Relaxed structures: FeCo2PdNi4

One point defect at a time was put into FeCo2PdNi4: Pd vacancy; Fe-on-Pd antisite. The perfect cell has 32 atoms. Its lattice was held, and the atoms relaxed.

A neutral Pd vacancy in FeCo2PdNi4 (P-4m2), 32-atom cell, spin-polarized, relaxed in r2SCAN:
{"group": "I-4m2", "cell": {"a": 7.233, "c": 13.933}, "sites": [["Co", "8i", 0, 0.2509, 0.8815], ["Co", "8i", 0, 0.2587, 0.3749], ["Fe", "8g", 0.248, 0.248, 0.5], ["Ni", "2a", 0, 0, 0], ["Ni", "2b", 0, 0, 0.5], ["Ni", "4f", 0, 0.5, 0.5005], ["Ni", "8h", 0.2444, 0.2556, 0.25], ["Ni", "8i", 0, 0.2469, 0.6223], ["Ni", "8i", 0, 0.2587, 0.1246], ["Pd", "2d", 0, 0.5, 0.75], ["Pd", "4e", 0, 0, 0.2479]]}

A neutral Pd vacancy in FeCo2PdNi4 (P-4m2), 32-atom cell, spin-polarized, relaxed in PBEsol:
{"group": "I-4m2", "cell": {"a": 7.103, "c": 14.037}, "sites": [["Co", "8i", 0, 0.2496, 0.8803], ["Co", "8i", 0, 0.2566, 0.3757], ["Fe", "8g", 0.2499, 0.2499, 0.5], ["Ni", "2a", 0, 0, 0], ["Ni", "2b", 0, 0, 0.5], ["Ni", "4f", 0, 0.5, 0.0006], ["Ni", "8h", 0.2426, 0.2574, 0.25], ["Ni", "8i", 0, 0.2489, 0.6201], ["Ni", "8i", 0, 0.2563, 0.1227], ["Pd", "2d", 0, 0.5, 0.75], ["Pd", "4e", 0, 0, 0.2493]]}

A neutral Fe-on-Pd antisite in FeCo2PdNi4 (P-4m2), 32-atom cell, spin-polarized, relaxed in r2SCAN:
{"group": "I-4m2", "cell": {"a": 7.233, "c": 13.933}, "sites": [["Co", "8i", 0, 0.2481, 0.881], ["Co", "8i", 0, 0.2488, 0.378], ["Fe", "2c", 0, 0.5, 0.25], ["Fe", "8g", 0.2495, 0.2495, 0], ["Ni", "2a", 0, 0, 0], ["Ni", "2b", 0, 0, 0.5], ["Ni", "4f", 0, 0.5, 0.0003], ["Ni", "8h", 0.2456, 0.2544, 0.25], ["Ni", "8i", 0, 0.2496, 0.6218], ["Ni", "8i", 0, 0.2546, 0.1227], ["Pd", "2d", 0, 0.5, 0.75], ["Pd", "4e", 0, 0, 0.2493]]}

A neutral Fe-on-Pd antisite in FeCo2PdNi4 (P-4m2), 32-atom cell, spin-polarized, relaxed in PBEsol:
{"group": "I-4m2", "cell": {"a": 7.103, "c": 14.037}, "sites": [["Co", "8i", 0, 0.2487, 0.8801], ["Co", "8i", 0, 0.2514, 0.3778], ["Fe", "2c", 0, 0.5, 0.25], ["Fe", "8g", 0.2493, 0.2493, 0], ["Ni", "2a", 0, 0, 0], ["Ni", "2b", 0, 0, 0.5], ["Ni", "4f", 0, 0.5, 0.0002], ["Ni", "8h", 0.2451, 0.2549, 0.25], ["Ni", "8i", 0, 0.2501, 0.6201], ["Ni", "8i", 0, 0.255, 0.1221], ["Pd", "2d", 0, 0.5, 0.75], ["Pd", "4e", 0, 0, 0.25]]}
